Relaxed structures: LiVF4

Films of LiVF4 were cut with (010) or (100) faces. Each has the bulk's composition, and bare surfaces. Indices refer to the conventional cell of the ordered crystal (Cmmm). On the tetragonal axes of the simpler crystal in which Li and V aren't told apart, (010) is of the type {110} and (100) is of the type {110}. The in-plane lattice was held at the bulk's, and all atoms relaxed.

LiVF4 (Cmmm), spin-polarized, relaxed in r2SCAN (VASP):
{"group": "Cmmm", "cell": {"a": 6.383, "b": 6.561, "c": 3.066}, "sites": [["F", "4h", 0.2047, 0, 0.5], ["F", "4i", 0, 0.3073, 0], ["Li", "2a", 0, 0, 0], ["V", "2c", 0, 0.5, 0.5]]}

LiVF4 (Cmmm), spin-polarized, relaxed in WC (SIESTA):
{"group": "Cmmm", "cell": {"a": 6.395, "b": 6.646, "c": 3.077}, "sites": [["F", "4h", 0.206, 0, 0.5], ["F", "4i", 0, 0.3131, 0], ["Li", "2a", 0, 0, 0], ["V", "2c", 0, 0.5, 0.5]]}

The (010) surface of LiVF4 (Cmmm), 10.0 Å film, spin-polarized, relaxed in PBEsol (VASP):
18
Lattice="3.0611 0 0 0 6.3828 0 0 0 22.1284" pbc="T T F"
F 0 0 6.447
V 1.531 0 7.649
F 1.531 1.897 7.663
F 1.531 4.486 7.663
Li 0 3.191 7.845
F 0 0 8.914
F 0 3.191 9.81
Li 0 0 11.064
F 1.531 1.306 11.064
V 1.531 3.191 11.064
F 1.531 5.077 11.064
F 0 3.191 12.318
F 0 0 13.214
Li 0 3.191 14.283
V 1.531 0 14.48
F 1.531 1.897 14.465
F 1.531 4.486 14.465
F 0 0 15.682

The (010) surface of LiVF4 (Cmmm), 10.0 Å film, spin-polarized, relaxed in r2SCAN (VASP):
18
Lattice="3.0668 0 0 0 6.3814 0 0 0 22.1284" pbc="T T F"
F 0 0 6.48
V 1.533 0 7.707
F 1.533 1.904 7.725
F 1.533 4.478 7.725
Li 0 3.191 7.867
F 0 0 8.999
F 0 3.191 9.802
Li 0 0 11.064
F 1.533 1.309 11.064
V 1.533 3.191 11.064
F 1.533 5.072 11.064
F 0 3.191 12.326
F 0 0 13.129
Li 0 3.191 14.261
V 1.533 0 14.422
F 1.533 1.904 14.403
F 1.533 4.478 14.403
F 0 0 15.648

The (010) surface of LiVF4 (Cmmm), 10.0 Å film, spin-polarized, relaxed in WC (SIESTA):
18
Lattice="3.0773 0 0 0 6.3961 0 0 0 22.1284" pbc="T T F"
F 0 0 6.474
V 1.539 0 7.673
F 1.539 1.896 7.677
F 1.539 4.5 7.677
Li 0 3.198 7.836
F 0 0 8.934
F 0 3.198 9.817
Li 0 0 11.064
F 1.539 1.315 11.064
V 1.539 3.198 11.064
F 1.539 5.081 11.064
F 0 3.198 12.311
F 0 0 13.195
Li 0 3.198 14.292
V 1.539 0 14.456
F 1.539 1.896 14.452
F 1.539 4.5 14.452
F 0 0 15.654

The (100) surface of LiVF4 (Cmmm), 9.6 Å film, spin-polarized, relaxed in PBEsol (VASP):
18
Lattice="3.0611 0 0 0 6.6286 0 0 0 22.0104" pbc="T T F"
F 1.531 3.314 6.282
Li 0 3.314 6.983
F 0 1.197 7.609
F 0 5.432 7.609
V 1.531 0 7.817
F 1.531 3.314 9.217
F 1.531 0 9.678
Li 0 0 11.005
F 0 2.06 11.005
V 1.531 3.314 11.005
F 0 4.568 11.005
F 1.531 0 12.332
F 1.531 3.314 12.793
V 1.531 0 14.193
F 0 1.197 14.401
F 0 5.432 14.401
Li 0 3.314 15.028
F 1.531 3.314 15.729

The (100) surface of LiVF4 (Cmmm), 9.6 Å film, spin-polarized, relaxed in r2SCAN (VASP):
18
Lattice="3.0668 0 0 0 6.5601 0 0 0 22.0104" pbc="T T F"
F 1.533 3.28 6.353
Li 0 3.28 7.091
F 0 1.219 7.664
F 0 5.341 7.664
V 1.533 0 7.817
F 1.533 3.28 9.204
F 1.533 0 9.678
Li 0 0 11.005
F 0 2.013 11.005
V 1.533 3.28 11.005
F 0 4.547 11.005
F 1.533 0 12.333
F 1.533 3.28 12.806
V 1.533 0 14.193
F 0 1.219 14.347
F 0 5.341 14.347
Li 0 3.28 14.919
F 1.533 3.28 15.658

The (100) surface of LiVF4 (Cmmm), 9.6 Å film, spin-polarized, relaxed in WC (SIESTA):
18
Lattice="3.0773 0 0 0 6.6446 0 0 0 22.0104" pbc="T T F"
F 1.539 3.322 6.365
Li 0 3.322 7.093
F 0 1.198 7.65
F 0 5.447 7.65
V 1.539 0 7.824
F 1.539 3.322 9.219
F 1.539 0 9.686
Li 0 0 11.005
F 0 2.074 11.005
V 1.539 3.322 11.005
F 0 4.57 11.005
F 1.539 0 12.325
F 1.539 3.322 12.791
V 1.539 0 14.186
F 0 1.198 14.36
F 0 5.447 14.36
Li 0 3.322 14.917
F 1.539 3.322 15.645
